Relaxed structures: AuCu2Sn3

In AuCu2Sn3, every Sn atom was replaced by In or Bi. Each began in the structure of AuCu2Sn3, and the atoms and the lattice relaxed within its symmetry.

AuCu2Sn3 (P-3m1), relaxed in PW91 (VASP):
{"group": "P-3m1", "cell": {"a": 4.276, "c": 15.791}, "sites": [["Au", "2c", 0, 0, 0.3293], ["Cu", "1a", 0, 0, 0], ["Cu", "1b", 0, 0, 0.5], ["Cu", "2c", 0, 0, 0.1583], ["Sn", "2d", "1/3", "2/3", 0.0793], ["Sn", "2d", "1/3", "2/3", 0.4223], ["Sn", "2d", "1/3", "2/3", 0.7638]]}

AuCu2Sn3 (P-3m1), relaxed in LAK (VASP):
{"group": "P-3m1", "cell": {"a": 4.314, "c": 15.988}, "sites": [["Au", "2c", 0, 0, 0.3289], ["Cu", "1a", 0, 0, 0], ["Cu", "1b", 0, 0, 0.5], ["Cu", "2c", 0, 0, 0.158], ["Sn", "2d", "1/3", "2/3", 0.0794], ["Sn", "2d", "1/3", "2/3", 0.4243], ["Sn", "2d", "1/3", "2/3", 0.7657]]}

AuCu2Sn3 (P-3m1), relaxed in PBE (SIESTA):
{"group": "P-3m1", "cell": {"a": 4.303, "c": 15.768}, "sites": [["Au", "2c", 0, 0, 0.3294], ["Cu", "1a", 0, 0, 0], ["Cu", "1b", 0, 0, 0.5], ["Cu", "2c", 0, 0, 0.1583], ["Sn", "2d", "1/3", "2/3", 0.079], ["Sn", "2d", "1/3", "2/3", 0.422], ["Sn", "2d", "1/3", "2/3", 0.7636]]}

AuCu2In3 (P-3m1), relaxed in LAK (VASP):
{"group": "P-3m1", "cell": {"a": 4.36, "c": 15.665}, "sites": [["Au", "2c", 0, 0, 0.329], ["Cu", "1a", 0, 0, 0], ["Cu", "1b", 0, 0, 0.5], ["Cu", "2c", 0, 0, 0.1579], ["In", "2d", "1/3", "2/3", 0.0785], ["In", "2d", "1/3", "2/3", 0.4245], ["In", "2d", "1/3", "2/3", 0.767]]}

AuCu2In3 (P-3m1), relaxed in PBE (SIESTA):
{"group": "P-3m1", "cell": {"a": 4.332, "c": 15.484}, "sites": [["Au", "2c", 0, 0, 0.3294], ["Cu", "1a", 0, 0, 0], ["Cu", "1b", 0, 0, 0.5], ["Cu", "2c", 0, 0, 0.1583], ["In", "2d", "1/3", "2/3", 0.0788], ["In", "2d", "1/3", "2/3", 0.4229], ["In", "2d", "1/3", "2/3", 0.7642]]}

AuCu2Bi3 (P-3m1), relaxed in PW91 (VASP):
{"group": "P-3m1", "cell": {"a": 4.514, "c": 15.966}, "sites": [["Au", "2c", 0, 0, 0.3298], ["Bi", "2d", "1/3", "2/3", 0.0809], ["Bi", "2d", "1/3", "2/3", 0.4219], ["Bi", "2d", "1/3", "2/3", 0.7617], ["Cu", "1a", 0, 0, 0], ["Cu", "1b", 0, 0, 0.5], ["Cu", "2c", 0, 0, 0.159]]}

AuCu2Bi3 (P-3m1), relaxed in LAK (VASP):
{"group": "P-3m1", "cell": {"a": 4.576, "c": 16.426}, "sites": [["Au", "2c", 0, 0, 0.3292], ["Bi", "2d", "1/3", "2/3", 0.0828], ["Bi", "2d", "1/3", "2/3", 0.4256], ["Bi", "2d", "1/3", "2/3", 0.7649], ["Cu", "1a", 0, 0, 0], ["Cu", "1b", 0, 0, 0.5], ["Cu", "2c", 0, 0, 0.1584]]}

AuCu2Bi3 (P-3m1), relaxed in PBE (SIESTA):
{"group": "P-3m1", "cell": {"a": 4.575, "c": 15.866}, "sites": [["Au", "2c", 0, 0, 0.3297], ["Bi", "2d", "1/3", "2/3", 0.0805], ["Bi", "2d", "1/3", "2/3", 0.422], ["Bi", "2d", "1/3", "2/3", 0.7623], ["Cu", "1a", 0, 0, 0], ["Cu", "1b", 0, 0, 0.5], ["Cu", "2c", 0, 0, 0.159]]}

AuCu2Bi3 (P-3m1), held on the lattice of AuCu2Sn3, relaxed in PBEsol (GPAW):
{"group": "P-3m1", "cell": {"a": 4.187, "c": 15.526}, "sites": [["Au", "2c", 0, 0, 0.3291], ["Bi", "2d", "1/3", "2/3", 0.0797], ["Bi", "2d", "1/3", "2/3", 0.4225], ["Bi", "2d", "1/3", "2/3", 0.7642], ["Cu", "1a", 0, 0, 0], ["Cu", "1b", 0, 0, 0.5], ["Cu", "2c", 0, 0, 0.158]]}

AuCu2Bi3 (P-3m1), held on the lattice of AuCu2Sn3, relaxed in LAK (VASP):
{"group": "P-3m1", "cell": {"a": 4.313, "c": 15.99}, "sites": [["Au", "2c", 0, 0, 0.3288], ["Bi", "2d", "1/3", "2/3", 0.0806], ["Bi", "2d", "1/3", "2/3", 0.4237], ["Bi", "2d", "1/3", "2/3", 0.765], ["Cu", "1a", 0, 0, 0], ["Cu", "1b", 0, 0, 0.5], ["Cu", "2c", 0, 0, 0.1575]]}

AuCu2Bi3 (P-3m1), held on the lattice of AuCu2Sn3, relaxed in PBE (SIESTA):
{"group": "P-3m1", "cell": {"a": 4.303, "c": 15.767}, "sites": [["Au", "2c", 0, 0, 0.3291], ["Bi", "2d", "1/3", "2/3", 0.0797], ["Bi", "2d", "1/3", "2/3", 0.4224], ["Bi", "2d", "1/3", "2/3", 0.764], ["Cu", "1a", 0, 0, 0], ["Cu", "1b", 0, 0, 0.5], ["Cu", "2c", 0, 0, 0.1581]]}
